Relaxed structures: MoWSe4

One point defect at a time was put into MoWSe4: Se vacancy (next to 3 W); W-on-Mo antisite; W vacancy. The perfect cell has 24 atoms. Its lattice was held, and the atoms relaxed.

A neutral Se vacancy (next to 3 W) in MoWSe4 (P-6m2), 24-atom cell, relaxed in rev-vdW-DF2 (VASP):
{"group": "P3m1", "cell": {"a": 6.605, "c": 13.058}, "sites": [["Mo", "1a", 0, 0, 0.0005], ["Mo", "3d", 0.5, 0, 0.0011], ["Se", "1a", 0, 0, 0.6339], ["Se", "1b", "1/3", "2/3", 0.1295], ["Se", "1b", "1/3", "2/3", 0.8725], ["Se", "3d", 0.0006, 0.5003, 0.3706], ["Se", "3d", 0.3324, 0.1662, 0.1294], ["Se", "3d", 0.3339, 0.1669, 0.8725], ["Se", "3d", 0.5031, 0.0062, 0.6255], ["W", "1b", "1/3", "2/3", 0.4985], ["W", "3d", 0.316, 0.158, 0.4991]]}

A neutral W-on-Mo antisite in MoWSe4 (P-6m2), 24-atom cell, relaxed in rev-vdW-DF2 (VASP):
{"group": "P-6m2", "cell": {"a": 6.605, "c": 13.058}, "sites": [["Mo", "3j", 0.0009, 0.5004, 0], ["Se", "2g", 0, 0, 0.3708], ["Se", "2h", "1/3", "2/3", 0.1287], ["Se", "6n", 0, 0.5, 0.3708], ["Se", "6n", 0.3335, 0.1667, 0.1286], ["W", "1a", 0, 0, 0], ["W", "1d", "1/3", "2/3", 0.5], ["W", "3k", 0.3333, 0.1667, 0.5]]}

A neutral W vacancy in MoWSe4 (P-6m2), 24-atom cell, spin-polarized, relaxed in rev-vdW-DF2 (VASP):
{"group": "P-6m2", "cell": {"a": 6.605, "c": 13.058}, "sites": [["Mo", "1e", "2/3", "1/3", 0], ["Mo", "3j", 0.1668, 0.3335, 0], ["Se", "2g", 0, 0, 0.1283], ["Se", "2i", "2/3", "1/3", 0.375], ["Se", "6n", 0.1647, 0.3294, 0.3715], ["Se", "6n", 0.5, 0.0001, 0.1286], ["W", "3k", 0.0115, 0.5057, 0.5]]}
